Relaxed structures: CoCu2Al

In CoCu2Al, one Cu atom in 16 (next to 2 Al, 4 Co and 8 Cu) was replaced by Mn, Pt or Au. All runs used one cell of 32 atoms, in which the atoms and the lattice relaxed.

Mn substituting for Cu (next to 2 Al, 4 Co and 8 Cu) in CoCu2Al (P4mm), 1 in 16, spin-polarized, relaxed in PBEsol (VASP):
{"group": "I4mm", "cell": {"a": 8.186, "c": 11.035}, "sites": [["Al", "2a", 0, 0, 0.1173], ["Al", "2a", 0, 0, 0.6233], ["Al", "4b", 0, 0.5, 0.1166], ["Al", "8c", 0.2494, 0.2494, 0.1172], ["Co", "8d", 0, 0.2473, 0.5023], ["Co", "8d", 0, 0.2501, 0.0017], ["Cu", "2a", 0, 0, 0.875], ["Cu", "4b", 0, 0.5, 0.377], ["Cu", "8c", 0.2488, 0.2488, 0.3754], ["Cu", "8d", 0, 0.2517, 0.7545], ["Cu", "8d", 0, 0.2521, 0.2525], ["Mn", "2a", 0, 0, 0.3831]]}

Pt substituting for Cu (next to 2 Al, 4 Co and 8 Cu) in CoCu2Al (P4mm), 1 in 16, spin-polarized, relaxed in PBEsol (VASP):
{"group": "I4mm", "cell": {"a": 8.19, "c": 11.114}, "sites": [["Al", "2a", 0, 0, 0.1292], ["Al", "2a", 0, 0, 0.6269], ["Al", "4b", 0, 0.5, 0.1094], ["Al", "8c", 0.2498, 0.2498, 0.1173], ["Co", "8d", 0, 0.2416, 0.003], ["Co", "8d", 0, 0.2422, 0.5042], ["Cu", "2a", 0, 0, 0.8708], ["Cu", "4b", 0, 0.5, 0.3847], ["Cu", "8c", 0.2483, 0.2483, 0.3759], ["Cu", "8d", 0, 0.2572, 0.7549], ["Cu", "8d", 0, 0.2705, 0.2505], ["Pt", "2a", 0, 0, 0.3617]]}

Au substituting for Cu (next to 2 Al, 4 Co and 8 Cu) in CoCu2Al (P4mm), 1 in 16, spin-polarized, relaxed in PBEsol (VASP):
{"group": "I4mm", "cell": {"a": 8.217, "c": 11.098}, "sites": [["Al", "2a", 0, 0, 0.1219], ["Al", "2a", 0, 0, 0.6252], ["Al", "4b", 0, 0.5, 0.1114], ["Al", "8c", 0.2499, 0.2499, 0.1175], ["Au", "2a", 0, 0, 0.3632], ["Co", "8d", 0, 0.245, 0.0031], ["Co", "8d", 0, 0.247, 0.5055], ["Cu", "2a", 0, 0, 0.8724], ["Cu", "4b", 0, 0.5, 0.3827], ["Cu", "8c", 0.2499, 0.2499, 0.3762], ["Cu", "8d", 0, 0.2556, 0.7549], ["Cu", "8d", 0, 0.2685, 0.2501]]}
